Relaxed structures: Ir4In3Sn3

In Ir4In3Sn3, a fraction x of the In atoms was replaced by Al. Every composition used one cell of 10 atoms with 3 of these sites, and the atoms and the lattice relaxed.

Ir4In3Sn3 (P2/m), relaxed in r2SCAN+rVV10 (our DFT code):
{"group": "P2/m", "cell": {"a": 5.535, "b": 4.476, "c": 7.767, "beta": 90.16}, "sites": [["In", "1f", 0, 0.5, 0.5], ["In", "2n", 0.3551, 0.5, 0.1661], ["Ir", "2m", 0.1683, 0, 0.3366], ["Ir", "2n", 0.1551, 0.5, 0.8327], ["Sn", "1a", 0, 0, 0], ["Sn", "2m", 0.3461, 0, 0.6678]]}

Ir4In3Sn3 (P2/m), relaxed in HISS (our DFT code):
{"group": "P2/m", "cell": {"a": 5.485, "b": 4.463, "c": 7.757, "beta": 90.25}, "sites": [["In", "1f", 0, 0.5, 0.5], ["In", "2n", 0.3568, 0.5, 0.1665], ["Ir", "2m", 0.1662, 0, 0.3369], ["Ir", "2n", 0.1515, 0.5, 0.8337], ["Sn", "1a", 0, 0, 0], ["Sn", "2m", 0.3455, 0, 0.6676]]}

Ir4AlIn2Sn3 (P2/m), relaxed in PBEsol (VASP):
{"group": "P2/m", "cell": {"a": 5.551, "b": 4.375, "c": 7.649, "beta": 90.14}, "sites": [["Al", "1f", 0, 0.5, 0.5], ["In", "2n", 0.3541, 0.5, 0.167], ["Ir", "2m", 0.1565, 0, 0.3444], ["Ir", "2n", 0.1516, 0.5, 0.8193], ["Sn", "1a", 0, 0, 0], ["Sn", "2m", 0.3515, 0, 0.6645]]}

Ir4AlIn2Sn3 (P2/m), relaxed in r2SCAN+rVV10 (our DFT code):
{"group": "P2/m", "cell": {"a": 5.545, "b": 4.374, "c": 7.641, "beta": 90.2}, "sites": [["Al", "1f", 0, 0.5, 0.5], ["In", "2n", 0.3538, 0.5, 0.1673], ["Ir", "2m", 0.1573, 0, 0.3442], ["Ir", "2n", 0.1522, 0.5, 0.8196], ["Sn", "1a", 0, 0, 0], ["Sn", "2m", 0.3509, 0, 0.6645]]}

Ir4AlIn2Sn3 (P2/m), relaxed in HSE06 (our DFT code):
{"group": "P2/m", "cell": {"a": 5.541, "b": 4.381, "c": 7.643, "beta": 90.17}, "sites": [["Al", "1f", 0, 0.5, 0.5], ["In", "2n", 0.3552, 0.5, 0.1681], ["Ir", "2m", 0.1565, 0, 0.3443], ["Ir", "2n", 0.15, 0.5, 0.8196], ["Sn", "1a", 0, 0, 0], ["Sn", "2m", 0.3501, 0, 0.6643]]}

Ir4AlIn2Sn3 (P2/m), relaxed in HISS (our DFT code):
{"group": "P2/m", "cell": {"a": 5.507, "b": 4.364, "c": 7.611, "beta": 90.21}, "sites": [["Al", "1f", 0, 0.5, 0.5], ["In", "2n", 0.3555, 0.5, 0.1681], ["Ir", "2m", 0.1561, 0, 0.3439], ["Ir", "2n", 0.1495, 0.5, 0.8204], ["Sn", "1a", 0, 0, 0], ["Sn", "2m", 0.3501, 0, 0.6644]]}

Ir4Al2InSn3 (Pm), relaxed in PBEsol (VASP):
{"group": "Pm", "cell": {"a": 5.459, "b": 4.343, "c": 7.601, "beta": 90.3}, "sites": [["Al", "1b", 0.005, 0.5, 0.5006], ["Al", "1b", 0.6581, 0.5, 0.8226], ["In", "1b", 0.3568, 0.5, 0.1568], ["Ir", "1a", 0.1512, 0, 0.3483], ["Ir", "1a", 0.8376, 0, 0.6664], ["Ir", "1b", 0.1599, 0.5, 0.8203], ["Ir", "1b", 0.847, 0.5, 0.1728], ["Sn", "1a", 0.3555, 0, 0.673], ["Sn", "1a", 0.6443, 0, 0.3389], ["Sn", "1a", 0.9846, 0, 0.0002]]}

Ir4Al2InSn3 (Pm), relaxed in r2SCAN+rVV10 (our DFT code):
{"group": "Pm", "cell": {"a": 5.456, "b": 4.339, "c": 7.594, "beta": 90.37}, "sites": [["Al", "1b", 0.0044, 0.5, 0.5007], ["Al", "1b", 0.6581, 0.5, 0.8228], ["In", "1b", 0.356, 0.5, 0.1575], ["Ir", "1a", 0.1521, 0, 0.3483], ["Ir", "1a", 0.8372, 0, 0.6663], ["Ir", "1b", 0.1607, 0.5, 0.8207], ["Ir", "1b", 0.8459, 0.5, 0.1719], ["Sn", "1a", 0.3555, 0, 0.673], ["Sn", "1a", 0.6452, 0, 0.3388], ["Sn", "1a", 0.9849, 0, 0]]}

Ir4Al2InSn3 (Pm), relaxed in HSE06 (our DFT code):
{"group": "Pm", "cell": {"a": 5.449, "b": 4.342, "c": 7.608, "beta": 90.27}, "sites": [["Al", "1b", 0.0083, 0.5, 0.5002], ["Al", "1b", 0.6571, 0.5, 0.8198], ["In", "1b", 0.3584, 0.5, 0.1559], ["Ir", "1a", 0.1511, 0, 0.349], ["Ir", "1a", 0.8369, 0, 0.6675], ["Ir", "1b", 0.1577, 0.5, 0.8202], ["Ir", "1b", 0.8492, 0.5, 0.1734], ["Sn", "1a", 0.354, 0, 0.6733], ["Sn", "1a", 0.6453, 0, 0.3401], ["Sn", "1a", 0.9821, 0, 0.0006]]}

Ir4Al2InSn3 (Pm), relaxed in HISS (our DFT code):
{"group": "Pm", "cell": {"a": 5.417, "b": 4.326, "c": 7.576, "beta": 90.27}, "sites": [["Al", "1b", 0.0078, 0.5, 0.5004], ["Al", "1b", 0.6558, 0.5, 0.8204], ["In", "1b", 0.3587, 0.5, 0.1567], ["Ir", "1a", 0.1511, 0, 0.3482], ["Ir", "1a", 0.8376, 0, 0.6673], ["Ir", "1b", 0.1569, 0.5, 0.8211], ["Ir", "1b", 0.8499, 0.5, 0.1728], ["Sn", "1a", 0.3537, 0, 0.6728], ["Sn", "1a", 0.6459, 0, 0.3398], ["Sn", "1a", 0.9827, 0, 0.0004]]}

Ir4Al3Sn3 (P2/m), relaxed in PBEsol (VASP):
{"group": "P2/m", "cell": {"a": 5.371, "b": 4.32, "c": 7.506, "beta": 90.97}, "sites": [["Al", "1f", 0, 0.5, 0.5], ["Al", "2n", 0.3455, 0.5, 0.1634], ["Ir", "2m", 0.1527, 0, 0.3389], ["Ir", "2n", 0.1696, 0.5, 0.8335], ["Sn", "1a", 0, 0, 0], ["Sn", "2m", 0.362, 0, 0.6719]]}

Ir4Al3Sn3 (P2/m), relaxed in r2SCAN+rVV10 (our DFT code):
{"group": "P2/m", "cell": {"a": 5.366, "b": 4.315, "c": 7.502, "beta": 90.98}, "sites": [["Al", "1f", 0, 0.5, 0.5], ["Al", "2n", 0.3456, 0.5, 0.1634], ["Ir", "2m", 0.1534, 0, 0.3387], ["Ir", "2n", 0.1699, 0.5, 0.8337], ["Sn", "1a", 0, 0, 0], ["Sn", "2m", 0.3616, 0, 0.6718]]}

Ir4Al3Sn3 (P2/m), relaxed in HSE06 (our DFT code):
{"group": "P2/m", "cell": {"a": 5.362, "b": 4.317, "c": 7.503, "beta": 90.96}, "sites": [["Al", "1f", 0, 0.5, 0.5], ["Al", "2n", 0.3467, 0.5, 0.1628], ["Ir", "2m", 0.1523, 0, 0.3385], ["Ir", "2n", 0.1682, 0.5, 0.8337], ["Sn", "1a", 0, 0, 0], ["Sn", "2m", 0.3617, 0, 0.6718]]}

Ir4Al3Sn3 (P2/m), relaxed in HISS (our DFT code):
{"group": "P2/m", "cell": {"a": 5.331, "b": 4.302, "c": 7.478, "beta": 90.94}, "sites": [["Al", "1f", 0, 0.5, 0.5], ["Al", "2n", 0.3474, 0.5, 0.1627], ["Ir", "2m", 0.1519, 0, 0.3383], ["Ir", "2n", 0.1666, 0.5, 0.8334], ["Sn", "1a", 0, 0, 0], ["Sn", "2m", 0.3613, 0, 0.6716]]}
